Relaxed structures: MnZnO2

In MnZnO2, the spins of the Mn atoms were started parallel, alternating in sign from one plane of Mn to the next, or absent. Indices refer to the conventional cell of the ordered crystal (P3m1). On the hexagonal axes of the simpler crystal in which Mn and Zn aren't told apart, (0001) is of the type {0001}, (10-10) is of the type {10-10} and (10-11) is of the type {10-11}. The atoms, the lattice and the sizes of the moments relaxed in each state.

MnZnO2 (P3m1), spins ferromagnetic, relaxed in PBEsol (VASP):
{"group": "P3m1", "cell": {"a": 3.289, "c": 5.329}, "sites": [["Mn", "1a", 0, 0, 0.0048], ["O", "1a", 0, 0, 0.3845], ["O", "1b", "1/3", "2/3", 0.871], ["Zn", "1b", "1/3", "2/3", 0.5003]]}

MnZnO2 (P3m1), spins alternating (0001) planes, relaxed in PBEsol (VASP):
{"group": "P3m1", "cell": {"a": 3.294, "c": 5.312}, "sites": [["Mn", "1c", "2/3", "1/3", 0.9968], ["O", "1a", 0, 0, 0.127], ["O", "1c", "2/3", "1/3", 0.6153], ["Zn", "1a", 0, 0, 0.5003]]}

MnZnO2 (started in P3m1), spins alternating (10-10) planes, relaxed in PBEsol (VASP):
{"group": "Cm", "cell": {"a": 5.483, "b": 3.271, "c": 5.412, "beta": 90.64}, "sites": [["Mn", "2a", 0.3341, 0, 0.0067], ["O", "2a", 0.3356, 0, 0.3814], ["O", "2a", 0.499, 0.5, 0.8688], ["Zn", "2a", 0.4979, 0.5, 0.5037]]}

MnZnO2 (started in P3m1), spins alternating (10-11) planes, relaxed in PBEsol (VASP):
{"group": "Cm", "cell": {"a": 5.485, "b": 3.273, "c": 5.408, "beta": 90.67}, "sites": [["Mn", "2a", 0.3338, 0, 0.0063], ["O", "2a", 0.3359, 0, 0.3818], ["O", "2a", 0.4987, 0.5, 0.869], ["Zn", "2a", 0.4982, 0.5, 0.5035]]}

MnZnO2 (P3m1), no spin, relaxed in PBEsol (VASP):
{"group": "P3m1", "cell": {"a": 3.119, "c": 5.234}, "sites": [["Mn", "1a", 0, 0, 0.9887], ["O", "1a", 0, 0, 0.3645], ["O", "1b", "1/3", "2/3", 0.9022], ["Zn", "1b", "1/3", "2/3", 0.5052]]}
